Relaxed structures: K2TlSbCl6

One point defect at a time was put into K2TlSbCl6: K vacancy (site 1 of 2); Cl interstitial. The perfect cell has 30 atoms. Its lattice was held, and the atoms relaxed.

K2TlSbCl6 (R3), relaxed in r2SCAN+D3(BJ):
{"group": "R3", "cell": {"a": 7.725, "c": 18.974}, "sites": [["Cl", "9b", 0.017, 0.7435, 0.3853], ["Cl", "9b", 0.0552, 0.3403, 0.8947], ["K", "3a", 0, 0, 0.0034], ["K", "3a", 0, 0, 0.5168], ["Sb", "3a", 0, 0, 0.3003], ["Tl", "3a", 0, 0, 0.7915]]}

A neutral K vacancy (site 1 of 2) in K2TlSbCl6 (R3), 30-atom cell, spin-polarized, relaxed in r2SCAN:
29
Lattice="-7.7162 0 0 -3.8581 6.6825 0 0 0 -19.5983" pbc="T T T"
Cl -6.433 2.861 -18.838
Cl -9.738 4.14 -18.838
Cl -6.978 6.363 -18.838
Tl -3.858 2.227 -17.116
K -7.716 4.455 -16.223
Cl -5.37 0.323 -15.095
Cl -1.453 1.87 -15.095
Cl -4.751 4.489 -15.095
Sb 0 0 -13.697
K -3.858 2.227 -13.032
Cl -6.84 1.849 -12.071
Cl -10.411 4.999 -12.071
Cl -5.897 6.517 -12.071
Tl -7.716 4.455 -10.471
K 0 0 -9.497
Cl -4.72 0.045 -8.447
Cl -1.537 2.572 -8.447
Cl -5.317 4.065 -8.447
Sb -3.858 2.227 -7.043
K -7.716 4.455 -6.289
Cl -2.638 0.567 -5.426
Cl -5.907 2.001 -5.426
Cl -3.03 4.115 -5.426
Tl 0 0 -3.819
K -3.858 2.227 -2.842
Cl -8.483 2.531 -2.22
Cl -5.667 4.752 -2.22
Cl -8.999 6.081 -2.22
Sb -7.716 4.455 -0.707

A neutral K vacancy (site 1 of 2) in K2TlSbCl6 (R3), 30-atom cell, spin-polarized, relaxed in PBEsol:
29
Lattice="-7.6153 0 0 -3.8076 6.595 0 0 0 -19.5664" pbc="T T T"
Cl -6.262 2.863 -18.747
Cl -9.621 3.991 -18.747
Cl -6.964 6.336 -18.747
Tl -3.808 2.198 -17.119
K -7.615 4.397 -16.199
Cl -5.341 0.363 -15.097
Cl -1.451 1.788 -15.097
Cl -4.631 4.444 -15.097
Sb 0 0 -13.697
K -3.808 2.198 -13.018
Cl -6.777 1.874 -12.057
Cl -10.219 4.933 -12.057
Cl -5.849 6.384 -12.057
Tl -7.615 4.397 -10.456
K 0 0 -9.53
Cl -4.623 0.06 -8.454
Cl -1.549 2.561 -8.454
Cl -5.251 3.973 -8.454
Sb -3.808 2.198 -7.037
K -7.615 4.397 -6.289
Cl -2.55 0.556 -5.419
Cl -5.858 1.931 -5.419
Cl -3.014 4.108 -5.419
Tl 0 0 -3.784
K -3.808 2.198 -2.869
Cl -8.328 2.45 -2.188
Cl -5.573 4.753 -2.188
Cl -8.945 5.988 -2.188
Sb -7.615 4.397 -0.678

A neutral K vacancy (site 1 of 2) in K2TlSbCl6 (R3), 30-atom cell, spin-polarized, relaxed in r2SCAN+D3(BJ):
29
Lattice="-7.7248 0 0 -3.8624 6.6899 0 0 0 -18.9736" pbc="T T T"
Cl -6.472 2.826 -18.253
Cl -9.767 4.192 -18.253
Cl -6.936 6.362 -18.253
Tl -3.862 2.23 -16.587
K -7.725 4.46 -15.668
Cl -5.343 0.316 -14.619
Cl -1.465 1.904 -14.619
Cl -4.779 4.469 -14.619
Sb 0 0 -13.267
K -3.862 2.23 -12.55
Cl -6.828 1.822 -11.65
Cl -10.458 5.002 -11.65
Cl -5.889 6.556 -11.65
Tl -7.725 4.46 -10.179
K 0 0 -9.094
Cl -4.72 0.02 -8.195
Cl -1.52 2.593 -8.195
Cl -5.348 4.078 -8.195
Sb -3.862 2.23 -6.844
K -7.725 4.46 -5.975
Cl -2.637 0.579 -5.238
Cl -5.905 1.995 -5.238
Cl -3.045 4.116 -5.238
Tl 0 0 -3.722
K -3.862 2.23 -2.662
Cl -8.508 2.559 -2.246
Cl -5.687 4.732 -2.246
Cl -8.979 6.089 -2.246
Sb -7.725 4.46 -0.726

A neutral Cl interstitial in K2TlSbCl6 (R3), 30-atom cell, relaxed in r2SCAN:
31
Lattice="-7.7162 0 0 -3.8581 6.6825 0 0 0 -19.5983" pbc="T T T"
Cl -6.6 5.829 -18.405
Cl -7.224 2.427 -18.192
Cl -9.83 4.886 -18.132
Tl -3.675 1.955 -17.346
K -7.619 4.461 -15.665
Cl -5.352 0.482 -15.075
Cl -1.488 1.723 -15.063
Cl -4.483 4.552 -15.025
Sb -7.602 0.009 -13.713
K -3.734 2.272 -12.828
Cl -10.038 5.082 -12.156
Cl -6.8 2.014 -12.062
Cl -5.762 6.408 -11.994
Tl -7.512 4.452 -10.415
K -11.201 6.654 -9.568
Cl -4.656 3.695 -9.357
Cl -9.063 2.42 -8.589
Cl -4.262 0.195 -8.459
Sb -3.612 2.412 -7.385
Cl -3.048 4.688 -6.135
Cl -5.844 2.37 -6.012
Cl -2.483 1.12 -5.419
K -7.665 4.755 -4.85
Tl -7.468 0.264 -4.251
K -4.001 2.935 -3.217
Cl -5.55 5.574 -2.781
Cl -9.526 5.468 -2.39
Cl -7.024 2.382 -2.345
Cl -2.317 2.324 -0.664
K -4.047 6.619 -0.35
Sb -8.198 4.052 -0.232

A neutral Cl interstitial in K2TlSbCl6 (R3), 30-atom cell, relaxed in PBEsol:
31
Lattice="-7.6153 0 0 -3.8076 6.595 0 0 0 -19.5664" pbc="T T T"
Cl -6.568 5.809 -18.445
Cl -6.991 2.402 -18.205
Cl -9.702 4.771 -18.092
Tl -3.641 1.976 -17.343
K -7.492 4.411 -15.734
Cl -5.264 0.475 -15.074
Cl -1.445 1.709 -15.114
Cl -4.403 4.509 -15.063
Sb -7.501 0.039 -13.722
K -3.686 2.259 -12.917
Cl -6.716 2.043 -12.091
Cl -9.959 5.022 -12.112
Cl -5.726 6.358 -12.037
Tl -7.445 4.456 -10.449
K -7.322 0.065 -9.618
Cl -4.763 3.802 -9.091
Cl -4.245 0.242 -8.561
Cl -8.996 2.527 -8.641
Sb -3.577 2.371 -7.329
Cl -2.992 4.554 -5.911
Cl -5.745 2.159 -5.839
Cl -2.339 0.969 -5.456
K -7.51 4.629 -4.811
Tl -7.388 0.199 -4.17
K -3.911 2.78 -3.207
Cl -5.451 5.412 -2.694
Cl -6.98 2.345 -2.341
Cl -9.336 5.439 -2.322
Cl -2.292 2.259 -0.644
Sb -8.064 4.002 -0.275
K -3.97 6.522 -0.298

A neutral Cl interstitial in K2TlSbCl6 (R3), 30-atom cell, relaxed in r2SCAN+D3(BJ):
31
Lattice="-7.7248 0 0 -3.8624 6.6899 0 0 0 -18.9736" pbc="T T T"
Cl -6.595 5.818 -17.789
Cl -7.222 2.458 -17.539
Cl -9.827 4.901 -17.51
Tl -3.797 2.053 -16.862
K -7.678 4.469 -14.989
Cl -5.417 0.502 -14.625
Cl -1.518 1.679 -14.571
Cl -4.531 4.472 -14.568
Sb -11.501 6.666 -13.291
K -3.748 2.249 -12.321
Cl -9.965 5.055 -11.79
Cl -6.86 1.956 -11.676
Cl -5.785 6.361 -11.554
Tl -7.514 4.396 -10.029
Cl -4.587 3.533 -9.287
K -11.179 6.524 -9.175
Cl -1.33 2.3 -8.333
Cl -4.237 0.084 -8.053
Sb -3.61 2.406 -7.187
Cl -3.099 4.796 -6.108
Cl -5.895 2.459 -5.881
Cl -2.482 1.261 -5.147
K -7.672 4.916 -4.853
Tl -7.467 0.327 -4.144
K -4.012 3.059 -3.104
Cl -5.573 5.634 -2.702
Cl -9.527 5.497 -2.372
Cl -6.945 2.395 -2.238
Cl -2.264 2.326 -0.687
K -4.028 6.651 -0.292
Sb -8.162 4.083 -0.214
